Relaxed structures: TiSiO4

Hydrostatic pressure was applied to TiSiO4. The atoms and the lattice relaxed at each pressure.

TiSiO4 (R-3m), at 2 GPa, relaxed in PBE (VASP):
{"group": "R-3m", "cell": {"a": 5.423, "c": 28.577}, "sites": [["O", "6c", 0, 0, 0.2406], ["O", "9d", 0, 0.5, 0.5], ["O", "9e", 0, 0.5, 0], ["Si", "6c", 0, 0, 0.1838], ["Ti", "6c", 0, 0, 0.3043]]}

TiSiO4 (R-3m), at 4 GPa, relaxed in PBE (VASP):
{"group": "R-3m", "cell": {"a": 5.385, "c": 28.496}, "sites": [["O", "6c", 0, 0, 0.2405], ["O", "9d", 0, 0.5, 0.5], ["O", "9e", 0, 0.5, 0], ["Si", "6c", 0, 0, 0.1839], ["Ti", "6c", 0, 0, 0.3041]]}

TiSiO4 (R-3m), at 8 GPa, relaxed in PBE (VASP):
{"group": "R-3m", "cell": {"a": 5.315, "c": 28.366}, "sites": [["O", "6c", 0, 0, 0.2404], ["O", "9d", 0, 0.5, 0.5], ["O", "9e", 0, 0.5, 0], ["Si", "6c", 0, 0, 0.1839], ["Ti", "6c", 0, 0, 0.3037]]}
